Magnetic moments of Sr2Mn2GeO7 (P-421m)

The starting structure is that of Ca2Al2SiO7 (P-421m), with Al replaced by Mn, Ca replaced by Sr, and Si replaced by Ge.

VASP relaxed the atoms and the lattice in PBE+U, with PBE PAW potentials (O, Mn_pv, Ge_d, Sr_sv), a 520 eV cutoff, Gaussian smearing of 0.05 eV, U = 3.9 eV on Mn d and 3×3×4 k-points along the computed cell's own vectors. r2SCAN was run once at that geometry, with no U, from the same starting spins. The spins are collinear and spin–orbit coupling is left out, so no moment has an orbital part. An atom's moment is the part within a sphere round it, so the atoms' moments needn't add up to the cell's. In a test, such moments on V to Ni lay typically 0.2 to 0.4 μB from measured ordered moments. In a test, a search of spin orders like the one below ended with antiparallel spins for three in four known antiferromagnets, and with parallel ones for seven in eight ferromagnets.

Computing times, on virtual CPUs of a shared server
Method | k-points | Work | Runs | Total CPU time
PBE+U (VASP) | 3×3×4 | 1 cell of 24 atoms, relaxed | 4 | 2 h
r2SCAN (VASP) | 3×3×4 | 1 cell of 24 atoms, fixed geometry | 1 | 62 min
A total includes any relaxation, mostly from another method's geometry, and further runs for band edges, spin states, other properties or references, whose cells and meshes can differ.

A machine-learned potential finds that the relaxed structure, once disturbed, distorts and gains about 21 meV per atom or more. The PBE+U formation energy is against the pure elements, each relaxed by the same method but with no U on Mn. It includes the fitted corrections of Wang et al. (2021) that the Materials Project uses: −0.687 eV for each O and −1.668 eV for each Mn. In a test on known compounds, such values lay typically 0.05 eV per atom from measured enthalpies, and over 0.18 in one case of ten. It doesn't show whether the crystal is stable against other compounds.

The crystal is tetragonal, P-421m (No. 113), with a = 8.278 Å, c = 5.431 Å. These and the sites are of the conventional cell, and the computed one has 24 atoms.

Element | Site | Position | Spin moment in PBE+U (μB) | Spin moment in r2SCAN (μB)
O | 4e | 0.1342, 0.3658, 0.3241 | −0.06 | 0.02
O | 8f | 0.0972, 0.1477, 0.8128 | 0.04 | 0.06
O | 2c | 1/2, 0, 0.1481 | −0.14 | −0.10
Mn | 4e | 0.6440, 0.1440, 0.0102 | 3.86 | 3.67
Ge | 2a | 0, 0, 0 | 0.02 | 0.02
Sr | 4e | 0.3398, 0.1602, 0.5150 | 0.01 | 0.01

Net spin moment of the 24-atom cell: PBE+U gives 16.00 μB, r2SCAN gives 16.00 μB
Formation energy: PBE+U gives −2.415 eV/atom
Volume: PBE+U gives 15.51 Å³ per atom

In PBE+U the state given has parallel spins, and a gap at the computed k-points. Its spins started with sizes of 5 μB on Mn. The crystal was first relaxed from a start with parallel spins, and two other patterns of signs were then tried at that geometry. The first state is the one given. The nearest other had antiparallel spins that cancel, and lay 1 meV per atom of Mn above it. So small a difference leaves the true order open. The relaxation kept the symmetry of the atoms and their starting spins. Any distortions of under 0.02 Å were then averaged out.